Relaxed structures: Be3Mn

In Be3Mn, every Be atom was replaced by Mg, Ni, Zn or Pt. Each began in the structure of Be3Mn, and the atoms and the lattice relaxed within its symmetry.

Be3Mn (Pm-3m), spin-polarized, relaxed in LDA (our DFT code):
{"group": "Pm-3m", "cell": {"a": 3.183}, "sites": [["Be", "3c", 0, 0.5, 0.5], ["Mn", "1a", 0, 0, 0]]}

Be3Mn (Pm-3m), spin-polarized, relaxed in r2SCAN (our DFT code):
{"group": "Pm-3m", "cell": {"a": 3.256}, "sites": [["Be", "3c", 0, 0.5, 0.5], ["Mn", "1a", 0, 0, 0]]}

Mg3Mn (Pm-3m), spin-polarized, relaxed in PBEsol (VASP):
{"group": "Pm-3m", "cell": {"a": 4.249}, "sites": [["Mg", "3c", 0, 0.5, 0.5], ["Mn", "1a", 0, 0, 0]]}

Mg3Mn (Pm-3m), spin-polarized, relaxed in LDA (our DFT code):
{"group": "Pm-3m", "cell": {"a": 4.162}, "sites": [["Mg", "3c", 0, 0.5, 0.5], ["Mn", "1a", 0, 0, 0]]}

Zn3Mn (Pm-3m), spin-polarized, not the ground state, relaxed in PBEsol (VASP):
{"group": "Pm-3m", "cell": {"a": 3.732}, "sites": [["Mn", "1a", 0, 0, 0], ["Zn", "3c", 0, 0.5, 0.5]]}

Ni3Mn (Pm-3m), held on the lattice of Be3Mn, spin-polarized, relaxed in PBEsol (VASP):
{"group": "Pm-3m", "cell": {"a": 3.225}, "sites": [["Mn", "1a", 0, 0, 0], ["Ni", "3c", 0, 0.5, 0.5]]}

Ni3Mn (Pm-3m), held on the lattice of Be3Mn, spin-polarized, relaxed in LDA (our DFT code):
{"group": "Pm-3m", "cell": {"a": 3.183}, "sites": [["Mn", "1a", 0, 0, 0], ["Ni", "3c", 0, 0.5, 0.5]]}
